Relaxed structures: Ga2O3

Films of Ga2O3 with (0001) faces were cut to different thicknesses. Each has the bulk's composition, and bare surfaces. The in-plane lattice was held at the bulk's, and all atoms relaxed.

The (0001) surface of Ga2O3 (R-3c), 11.2 Å film, relaxed in PBEsol (Quantum ESPRESSO):
25
Lattice="5.0048 0 0 -2.5024 4.3343 0 0 0 23.6075" pbc="T T F"
Ga 0 2.89 7.232
O 3.335 0.13 7.288
O 0.947 1.381 7.288
O 3.225 2.823 7.288
Ga 0 0 8.179
Ga 2.502 1.445 8.539
O 1.546 0.004 9.54
O 4.228 1.337 9.54
O 1.733 2.993 9.54
Ga 0 2.89 10.403
Ga 0 0 10.972
O 0.76 1.573 11.804
O -1.52 2.89 11.804
O 0.76 4.206 11.804
Ga 2.502 1.445 12.635
Ga 0 2.89 13.205
O 1.726 0.108 14.067
O 4.048 1.441 14.067
O 1.733 2.786 14.067
Ga 0 0 15.068
Ga 2.502 1.445 15.429
O 3.45 0.063 16.319
O 0.832 1.315 16.319
O 3.225 2.956 16.319
Ga 0 2.89 16.375

The (0001) surface of Ga2O3 (R-3c), 13.5 Å film, relaxed in PBEsol (Quantum ESPRESSO):
30
Lattice="5.0048 0 0 -2.5024 4.3343 0 0 0 25.8498" pbc="T T F"
Ga 0 2.89 7.239
O 3.335 0.13 7.289
O 0.947 1.382 7.289
O 3.225 2.823 7.289
Ga 0 0 8.177
Ga 2.502 1.445 8.539
O 1.548 0.003 9.541
O 4.228 1.339 9.541
O 1.731 2.992 9.541
Ga 0 2.89 10.418
Ga 0 0 10.959
O 0.749 1.571 11.806
O -1.516 2.9 11.806
O 0.767 4.197 11.806
Ga 2.502 1.445 12.597
Ga 0 2.89 13.253
O 1.735 0.137 14.043
O 4.019 1.434 14.043
O 1.753 2.763 14.043
Ga 0 0 14.89
Ga 2.502 1.445 15.432
O 0.771 1.342 16.309
O -1.726 2.995 16.309
O 0.954 4.331 16.309
Ga 0 2.89 17.311
Ga 0 0 17.673
Ga 2.502 1.445 18.61
O -0.723 1.511 18.561
O 1.555 2.953 18.561
O -0.832 4.205 18.561
